Relaxed structures: TaVRu2

Biaxial strain was applied to TaVRu2 in the (001) plane. Positive strain is tensile. The atoms and the rest of the lattice relaxed, so that the only stress is the imposed one.

TaVRu2 (P4/mmm), relaxed in r2SCAN (VASP):
{"group": "P4/mmm", "cell": {"a": 2.944, "c": 6.738}, "sites": [["Ru", "2h", 0.5, 0.5, 0.2179], ["Ta", "1b", 0, 0, 0.5], ["V", "1a", 0, 0, 0]]}

TaVRu2 (P4/mmm), -0.75% biaxial strain in the (001) plane, relaxed in r2SCAN (VASP):
{"group": "P4/mmm", "cell": {"a": 2.921, "c": 6.798}, "sites": [["Ru", "2h", 0.5, 0.5, 0.2173], ["Ta", "1b", 0, 0, 0.5], ["V", "1a", 0, 0, 0]]}

TaVRu2 (P4/mmm), -0.75% biaxial strain in the (001) plane, relaxed in PBEsol (VASP):
{"group": "P4/mmm", "cell": {"a": 2.903, "c": 6.753}, "sites": [["Ru", "2h", 0.5, 0.5, 0.2185], ["Ta", "1b", 0, 0, 0.5], ["V", "1a", 0, 0, 0]]}

TaVRu2 (P4/mmm), -1.5% biaxial strain in the (001) plane, relaxed in r2SCAN (VASP):
{"group": "P4/mmm", "cell": {"a": 2.899, "c": 6.853}, "sites": [["Ru", "2h", 0.5, 0.5, 0.2169], ["Ta", "1b", 0, 0, 0.5], ["V", "1a", 0, 0, 0]]}

TaVRu2 (P4/mmm), -1.5% biaxial strain in the (001) plane, relaxed in PBEsol (VASP):
{"group": "P4/mmm", "cell": {"a": 2.881, "c": 6.815}, "sites": [["Ru", "2h", 0.5, 0.5, 0.2181], ["Ta", "1b", 0, 0, 0.5], ["V", "1a", 0, 0, 0]]}

TaVRu2 (P4/mmm), -2.25% biaxial strain in the (001) plane, relaxed in r2SCAN (VASP) (doubtful):
{"group": "P4/mmm", "cell": {"a": 2.877, "c": 6.91}, "sites": [["Ru", "2h", 0.5, 0.5, 0.2166], ["Ta", "1b", 0, 0, 0.5], ["V", "1a", 0, 0, 0]]}

TaVRu2 (P4/mmm), -2.25% biaxial strain in the (001) plane, relaxed in PBEsol (VASP):
{"group": "P4/mmm", "cell": {"a": 2.859, "c": 6.877}, "sites": [["Ru", "2h", 0.5, 0.5, 0.2178], ["Ta", "1b", 0, 0, 0.5], ["V", "1a", 0, 0, 0]]}

TaVRu2 (P4/mmm), -2.25% biaxial strain in the (001) plane, other dimensions held, relaxed in r2SCAN (VASP):
{"group": "P4/mmm", "cell": {"a": 2.877, "c": 6.738}, "sites": [["Ru", "2h", 0.5, 0.5, 0.2178], ["Ta", "1b", 0, 0, 0.5], ["V", "1a", 0, 0, 0]]}

TaVRu2 (P4/mmm), -2.25% biaxial strain in the (001) plane, other dimensions held, relaxed in PBEsol (VASP):
{"group": "P4/mmm", "cell": {"a": 2.859, "c": 6.691}, "sites": [["Ru", "2h", 0.5, 0.5, 0.219], ["Ta", "1b", 0, 0, 0.5], ["V", "1a", 0, 0, 0]]}
